Computed properties of Hf2NiCu3AlGa (P3m1)

Hf2NiCu3AlGa was modelled from Hf2NiCu3Al2 (P3m1) by making a 1 + 1 superlattice of Al and Ga (0001) planes.

We optimised the atoms and lattice with plane-wave r2SCAN in VASP, keeping the symmetry. We then ran optB86b-vdW (VASP) on the result. For comparison we relaxed it with the machine-learned potential PET-OMat-S.

Computing times, on virtual CPUs of a shared Intel Xeon server
Method | k-points | One run
r2SCAN (VASP) | 11×11×5 | not given
r2SCAN (GPAW) | 11×11×5 | 3.3 min on 8 CPUs
optB86b-vdW (VASP) | 11×11×5 | not given
OFR2 (VASP) | 11×11×5 | not given
SCAN (VASP) | 11×11×5 | not given
PET-OMat-S | n/a | under 1 s on 1 CPU
One run is the wall time to compute the 8-atom cell from scratch, at fixed geometry with those k-points, plus any analysis of its bands, orbitals and charges, which differs between methods.

The properties listed below are for a state with no moment on Ni. The density of states is a broadened average over interpolated bands, and can be 20% or more from the value at the Fermi level itself. The k-mesh alone can make changes of about 3% in the density of states, so its trend here is hardly resolved.

Property | r2SCAN | PET-OMat-S | optB86b-vdW
Formation energy (eV/atom) | −0.414 | −0.387 | n/a
Volume per atom (Å³) | 14.67 | 14.98 | n/a
Bulk modulus (GPa) | n/a | 134 | n/a
Density of states within 0.4 eV of E_F (states/eV per atom) | 0.42 | n/a | 0.47

It has no band gap in r2SCAN.

At 0 K, PET-OMat-S finds no imaginary vibration in a supercell of 32 atoms.

data_Hf2NiCu3AlGa
_symmetry_space_group_name_H-M 'P3m1'
_symmetry_Int_Tables_number 156
_cell_length_a 4.14
_cell_length_b 4.14
_cell_length_c 7.908
_cell_angle_alpha 90
_cell_angle_beta 90
_cell_angle_gamma 120
loop_
_atom_site_label
_atom_site_fract_x
_atom_site_fract_y
_atom_site_fract_z
Ga1 0.6667 0.3333 0.2569
Al1 0.6667 0.3333 0.752
Ni1 0 0 0.3303
Cu1 0 0 0.6585
Cu2 0.3333 0.6667 0.1574
Cu3 0.3333 0.6667 0.8349
Hf1 0 0 0.0002
Hf2 0.3333 0.6667 0.491